Crystal record: CaIn2O4 (I4/mmm)

This crystal was built from SrBi2O4 (C2/m) by replacing Bi by In, then replacing Sr by Ca.

r2SCAN+D3(BJ): meta-GGA DFT (VASP), gave the structure
HSE06+D3(BJ): hybrid DFT (VASP), at the r2SCAN+D3(BJ) geometry
rev-vdW-DF2: plane-wave DFT (VASP), relaxed for itself

Computing times, on virtual CPUs of a shared Intel Xeon server
Method | k-points | One run
r2SCAN+D3(BJ) (VASP) | 8×8×8 | 3.2 min on 1 CPU
rev-vdW-DF2 (VASP) | 8×8×8 | 91 s on 1 CPU
SCAN (VASP) | 8×8×8 | 7.1 min on 1 CPU
TASK (VASP) | 8×8×8 | 16 min on 1 CPU
HSE06+D3(BJ) (VASP) | 4×4×4 | 4.1 min on 16 CPUs
DSH (VASP) | 4×4×4 | 4.3 min on 16 CPUs
One run is the wall time to compute the 7-atom cell from scratch, at fixed geometry with those k-points, plus any analysis of its bands, orbitals and charges, which differs between methods. One run of DSH (VASP) leaves out the run for its permittivity.

The crystal is tetragonal, I4/mmm (No. 139), with a = 3.162 Å, c = 18.139 Å. Its sites are O 4e (0, 0, 0.2986), 4e (0, 0, 0.0671); Ca 2b (0, 0, 1/2); In 4e (0, 0, 0.1763). Ca has 8 O at 2.55 Å; In has 6 O at 1.98 to 2.28 Å.

Property | Method and value
Band gap (eV) | r2SCAN+D3(BJ) gives 1.05, HSE06+D3(BJ) gives 1.94, rev-vdW-DF2 gives 0.50
Formation energy (eV/atom) | r2SCAN+D3(BJ) gives −2.125, rev-vdW-DF2 gives −1.993
Volume per atom (Å³) | r2SCAN+D3(BJ) gives 12.95, rev-vdW-DF2 gives 13.23
Harmonic-mean electron mass (m_e) | r2SCAN+D3(BJ) gives 0.233, rev-vdW-DF2 gives 0.189
Harmonic-mean hole mass (m_e) | r2SCAN+D3(BJ) gives 1.59, rev-vdW-DF2 gives 1.59
Highest TO phonon at Γ (cm⁻¹) | rev-vdW-DF2 gives 676

In r2SCAN+D3(BJ) the gap is indirect; the valence edge is mainly O p; the conduction edge is mainly In s, O p and O s. The hybrid DSH in the program VASP disagrees on the band gap, giving 2.70 eV.

At 0 K, rev-vdW-DF2 finds it unstable against strain.